Crystal record: LiMgPtBi (F-43m)

This crystal was derived from LiMgPtSb (F-43m) by replacing Sb by Bi.

The geometry is from PBEsol (our DFT code, 420 eV cutoff) under symmetry constraints. Values from the hybrid HSE06 (our DFT code), the machine-learned potential PET-MAD-S 1.6 and r2SCAN (our DFT code) follow a separate relaxation.

Computing times, on virtual CPUs of a shared AMD EPYC server
Method | k-points | One run
PBEsol (our DFT code) | 11×11×11 | 22 s on 1 CPU
r2SCAN (our DFT code) | 11×11×11 | 23 s on 1 CPU
TM (VASP) | 11×11×11 | not given
HSE06 (our DFT code) | 9×9×9 | 60 s on 4 CPUs
RPA@r2SCAN (VASP) | n/a | not given
PET-MAD-S 1.6 | n/a | under 1 s on 1 CPU
One run is the wall time to compute the 4-atom cell from scratch, at fixed geometry with those k-points, plus any analysis of its bands, orbitals and charges, which differs between methods. The RPA's time for a cell covers about twenty starts of its program, on the primitive cell and several k-meshes, which count as one run.

A machine-learned potential finds that this structure, once disturbed, distorts and gains at least 7 meV per atom. HSE06 tends to make a metal's bands too wide and its moments too large, so a GGA is often nearer to measurement. The density of states is a broadened average over interpolated bands, and can be 20% or more from the value at the Fermi level itself.

Property | Method and value
Formation energy (eV/atom) | PBEsol gives −0.482, HSE06 gives −0.582, PET-MAD-S 1.6 gives −0.508, r2SCAN gives −0.502
Volume per atom (Å³) | PBEsol gives 18.16, HSE06 gives 18.21, PET-MAD-S 1.6 gives 18.41, r2SCAN gives 18.35
Bulk modulus (GPa) | PBEsol gives 82, HSE06 gives 83, PET-MAD-S 1.6 gives 71, r2SCAN gives 83
Density of states at E_F (states/eV per atom) | PBEsol gives 0.22, HSE06 gives 0.16, r2SCAN gives 0.17
Shear modulus (GPa) | PBEsol gives 23, HSE06 gives 23, PET-MAD-S 1.6 gives 18, r2SCAN gives 21
Debye temperature from elasticity (K) | PBEsol gives 196, HSE06 gives 195, PET-MAD-S 1.6 gives 171, r2SCAN gives 185
Highest phonon at Γ (cm⁻¹) | PBEsol gives 296, HSE06 gives 296, PET-MAD-S 1.6 gives 294, r2SCAN gives 290

It has no band gap in PBEsol. It has none in HSE06 either.

At 0 K, PBEsol finds no imaginary vibration at the zone centre. The RPA's numerical error is about 5 meV per atom in a crystal with a clear gap and 15 in one without, or at times three times that, so it doesn't resolve smaller differences. In RPA@r2SCAN (VASP), at the PBEsol geometry and so with some strain energy, this crystal's formation energy from the elements is −0.505 eV/atom.

The crystal is cubic (F-43m). Its primitive cell in extended XYZ format, in Å:
4
Lattice="0 3.3119 3.3119 3.3119 0 3.3119 3.3119 3.3119 0" pbc="T T T"
Li 0 0 0
Mg 4.968 4.968 4.968
Bi 1.656 1.656 1.656
Pt 3.312 3.312 3.312